Relaxed structures: HfSn2S4Se2

Sheets with different numbers of layers were taken from layered HfSn2S4Se2, stacked as in the bulk. Each sheet stands free in vacuum, and its atoms and in-plane lattice relaxed.

A sheet of HfSn2S4Se2 (Cm), 1 layer, relaxed in PBE+D3(BJ) (GPAW):
9
Lattice="9.8326 -0.0045 0 -0.6922 3.6285 0 0 0 16.1368" pbc="T T F"
Se 2.186 0.417 6.448
Se 8.315 1.586 6.509
S 5.027 2.839 6.802
Sn 0.004 0.001 8.028
Sn 2.844 2.423 8.102
Hf 6.291 1.2 8.335
S 0.686 2.011 9.51
S 4.14 0.79 9.645
S 7.069 3.229 9.658

A sheet of HfSn2S4Se2 (Cm), 2 layers, relaxed in PBE+D3(BJ) (GPAW):
18
Lattice="9.843 -0.0013 0 -0.6917 3.6261 0 0 0 22.0497" pbc="T T F"
Se 2.163 0.413 6.448
Se 8.333 1.59 6.488
S 4.997 2.832 6.745
Sn 9.136 3.622 8.038
Sn 2.822 2.417 8.099
Hf 6.272 1.196 8.252
S 0.669 2.007 9.521
S 4.142 0.79 9.617
S 7.032 3.22 9.6
Se 8.417 1.606 12.427
Se 4.74 2.783 12.447
S 2.088 0.398 12.702
Sn 6.228 1.188 14.001
Sn 9.07 3.609 14.071
Hf 2.678 2.39 14.207
S 6.905 3.196 15.482
S 4.128 0.787 15.564
S 0.555 1.985 15.584
